GeSn4C (Cm)

This crystal was derived from GeSi4C (Cm; itself made from Si by substitution) by replacing Si by Sn.

How was it computed?
Structure relaxed by PBEsol in the program VASP. Relaxed separately: the machine-learned potential PET-MAD-S 1.6.

Computing times, on virtual CPUs of a shared server
Method | k-points | One run
PBEsol (VASP) | 9×7×9 | 2.8 min on 4 CPUs
MS2 (VASP) | 9×7×9 | 3.3 min on 4 CPUs
PET-MAD-S 1.6 | n/a | under 1 s on 1 CPU
One run is the wall time to compute the 6-atom cell from scratch, at fixed geometry with those k-points, plus any analysis of its bands, orbitals and charges, which differs between methods.

The density of states is a broadened average over interpolated bands, and can be 20% or more from the value at the Fermi level itself. The formation energy's elemental references include diamond-cubic C.

Where are the atoms?
The crystal is monoclinic (Cm). Its primitive cell in JSON:
{"lattice_angstrom": [[0.0, 4.0939, 0.0], [-2.5161, 0.0, 5.4263], [4.3473, -2.0469, 5.3996]], "species": ["C", "Sn", "Sn", "Sn", "Sn", "Ge"], "fractional": [[0.1749, 0.5647, 0.3497], [0.4957, 0.2345, 0.9913], [0.0269, 0.5158, 0.0539], [0.6718, 0.7536, 0.3436], [0.8271, 0.943, 0.6542], [0.3036, 0.2384, 0.6072]]}

What does the calculation predict?
Formation energy (eV/atom): PBEsol gives 0.401, PET-MAD-S 1.6 gives 0.424
Volume per atom (Å³): PBEsol gives 25.37, PET-MAD-S 1.6 gives 25.57
Bulk modulus (GPa): PET-MAD-S 1.6 gives 59
Density of states at E_F (states/eV per atom): PBEsol gives 0.15

It has no band gap in PBEsol.

What is known of its stability?
At 0 K, PET-MAD-S 1.6 finds no imaginary vibration in a supercell of 24 atoms. In PBEsol it is unstable against its elements.